Monoclinic ZrWN from first principles

ZrWN was derived from TiWN (Cm; itself made from Nb2N by substitution) by replacing Ti by Zr.

Method
r2SCAN: meta-GGA DFT (VASP), gave the structure
LDA: plane-wave DFT (VASP), relaxed for itself
PET-MAD-S 1.6: machine-learned potential, relaxed for itself

Computing times, on virtual CPUs of a shared server
Method | k-points | One run
r2SCAN (VASP) | 8×8×7 | 3.1 min on 6 CPUs
LDA (VASP) | 8×8×7 | 3.4 min on 2 CPUs
SCAN (VASP) | 8×8×7 | 4.4 min on 4 CPUs
PET-MAD-S 1.6 | n/a | under 1 s on 1 CPU
One run is the wall time to compute the 9-atom cell from scratch, at fixed geometry with those k-points, plus any analysis of its bands, orbitals and charges, which differs between methods.

The density of states is a broadened average over interpolated bands, and can be 20% or more from the value at the Fermi level itself.

Structure
data_ZrWN
_symmetry_space_group_name_H-M 'Cm'
_symmetry_Int_Tables_number 8
_cell_length_a 5.365
_cell_length_b 9.23
_cell_length_c 5.015
_cell_angle_alpha 90
_cell_angle_beta 90.09
_cell_angle_gamma 90
loop_
_atom_site_label
_atom_site_fract_x
_atom_site_fract_y
_atom_site_fract_z
N1 0.0049 0.3345 0.4913
N2 0.9846 0 0.0121
Zr1 0.3454 0 0.233
Zr2 0.1629 0.1714 0.7574
W1 0.3298 0.3391 0.2534
W2 0.6749 0 0.7508

Properties
Formation energy (eV/atom): r2SCAN gives −0.847, LDA gives −1.055, PET-MAD-S 1.6 gives −0.821
Volume per atom (Å³): r2SCAN gives 13.80, LDA gives 13.32, PET-MAD-S 1.6 gives 13.73
Bulk modulus (GPa): PET-MAD-S 1.6 gives 242
Density of states at E_F (states/eV per atom): r2SCAN gives 0.32, LDA gives 0.34

It has no band gap in r2SCAN, and the states at the Fermi level are mainly W d and Zr d.

Stability
At 0 K, PET-MAD-S 1.6 finds no imaginary vibration in a supercell of 72 atoms.